Relaxed structures: Au3In2

In Au3In2, every Au atom was replaced by Ni, Cu, Pd or Ag. Each began in the structure of Au3In2, and the atoms and the lattice relaxed within its symmetry.

Ni3In2 (Fddd), unstable to distortion according to a learned potential, relaxed in PBEsol (VASP):
{"group": "Fddd", "origin": 2, "cell": {"a": 2.821, "b": 8.931, "c": 23.126}, "sites": [["In", "16g", 0.125, 0.125, 0.4335], ["Ni", "8b", 0.125, 0.125, 0.625], ["Ni", "16g", 0.125, 0.125, 0.0297]]}

Cu3In2 (Fddd), unstable to distortion according to a learned potential, relaxed in PBEsol (VASP):
{"group": "Fddd", "origin": 2, "cell": {"a": 2.996, "b": 9.161, "c": 23.499}, "sites": [["Cu", "8a", 0.125, 0.125, 0.125], ["Cu", "16g", 0.125, 0.125, 0.5303], ["In", "16g", 0.125, 0.125, 0.3174]]}

Pd3In2 (Fddd), unstable to distortion according to a learned potential, relaxed in PBEsol (VASP):
{"group": "Fddd", "origin": 2, "cell": {"a": 2.959, "b": 9.306, "c": 24.853}, "sites": [["In", "16g", 0.125, 0.125, 0.4312], ["Pd", "8b", 0.125, 0.125, 0.625], ["Pd", "16g", 0.125, 0.125, 0.0267]]}

Ag3In2 (Fddd), unstable to distortion according to a learned potential, relaxed in PBEsol (VASP):
{"group": "Fddd", "origin": 2, "cell": {"a": 3.103, "b": 9.751, "c": 25.671}, "sites": [["Ag", "8b", 0.125, 0.125, 0.625], ["Ag", "16g", 0.125, 0.125, 0.0271], ["In", "16g", 0.125, 0.125, 0.4288]]}

Pd3In2 (Fddd), held on the lattice of Au3In2, relaxed in r2SCAN (VASP):
{"group": "Fddd", "origin": 2, "cell": {"a": 4.017, "b": 9.615, "c": 22.089}, "sites": [["In", "16g", 0.125, 0.125, 0.4369], ["Pd", "8b", 0.125, 0.125, 0.625], ["Pd", "16g", 0.125, 0.125, 0.0285]]}

Pd3In2 (Fddd), held on the lattice of Au3In2, relaxed in PBEsol (VASP) (doubtful: it relaxed to a cell whose proportions differ from the given one's by over 8%):
{"group": "Fddd", "origin": 2, "cell": {"a": 3.781, "b": 9.619, "c": 22.492}, "sites": [["In", "16g", 0.125, 0.125, 0.3144], ["Pd", "8a", 0.125, 0.125, 0.125], ["Pd", "16g", 0.125, 0.125, 0.5285]]}
